Computed properties of Fe3N (P-6m2)

This crystal was modelled from Mn3N (P-6m2) by replacing Mn by Fe.

PBEsol: plane-wave DFT (VASP), gave the structure
HSE06: hybrid DFT (VASP), at the PBEsol geometry
MACE-MPA-0: machine-learned potential, relaxed for itself
r2SCAN: meta-GGA DFT (Quantum ESPRESSO), at the PBEsol geometry

Computing times, on virtual CPUs of a shared Intel Xeon server
Method | k-points | One run
PBEsol (VASP) | 18×18×7 | not given
r2SCAN (Quantum ESPRESSO) | 18×18×7 | 5.1 min on 16 CPUs
HLE17 (VASP) | 18×18×7 | not given
HSE06 (VASP) | 14×14×6 | not given
MACE-MPA-0 | n/a | under 1 s on 1 CPU
PBEsol+DMFT (w2dynamics) | 28×28×10 | not given
One run is the wall time to compute the 4-atom cell from scratch, at fixed geometry with those k-points, plus any analysis of its bands, orbitals and charges, which differs between methods. HSE06 (VASP) takes its exact exchange from every second k-point along each axis. DMFT's k-points and times are for primitive cells, which can have fewer atoms, and one run covers its bands and all the iterations of its loop.

HSE06 tends to make a metal's bands too wide and its moments too large, so a GGA is often nearer to measurement. The density of states is a broadened average over interpolated bands, and can be 20% or more from the value at the Fermi level itself. Bulk Fe3N was computed with parallel spins. At its relaxed geometry under PBEsol, the lower of two antiparallel starts ends within 15 meV per magnetic atom, so the true order is left open.

Hexagonal, P-6m2 (No. 187), with a = 2.554 Å, c = 6.404 Å
N 1f (2/3, 1/3, 1/2)
Fe 1e (2/3, 1/3, 0), 2g (0, 0, 0.310)

Property | Method and value
Formation energy (eV/atom) | PBEsol gives −0.100, MACE-MPA-0 gives 0.078
Spin moment per atom (μB) | PBEsol gives 0.67, HSE06 gives 1.71, r2SCAN gives 1.70
Volume per atom (Å³) | PBEsol gives 9.05, MACE-MPA-0 gives 9.75
Bulk modulus (GPa) | MACE-MPA-0 gives 138
Density of states at E_F (states/eV per atom) | PBEsol gives 1.22, HSE06 gives 0.33, r2SCAN gives 0.79
Shear modulus (GPa) | MACE-MPA-0 gives 49
Debye temperature from elasticity (K) | MACE-MPA-0 gives 395

It has no band gap in PBEsol, and the states at the Fermi level are mainly Fe d. It has none in HSE06 either. RPA@PBEsol in the program VASP has no result, as its orbitals don't settle in one state in all of its runs. Dynamical mean-field theory (PBEsol+DMFT in w2dynamics; U = 7.2 eV and J = 0.82 eV on Fe d; a static U of 6 eV on N p) describes the paramagnet at 600 K. Such results depend on U and J, and some true Mott insulators stay metals. The paramagnet is a metal whose quasiparticles are damped, so its mass enhancement is rough. It has a mass enhancement of 2.3 and unscreened d moments of up to 1.4 μB.

A sample of this composition has been made, with a cell that fits P6322 (quoted by Schwarz et al., 2019).

At 0 K, PBEsol in the program Quantum ESPRESSO finds no imaginary vibration at the zone centre.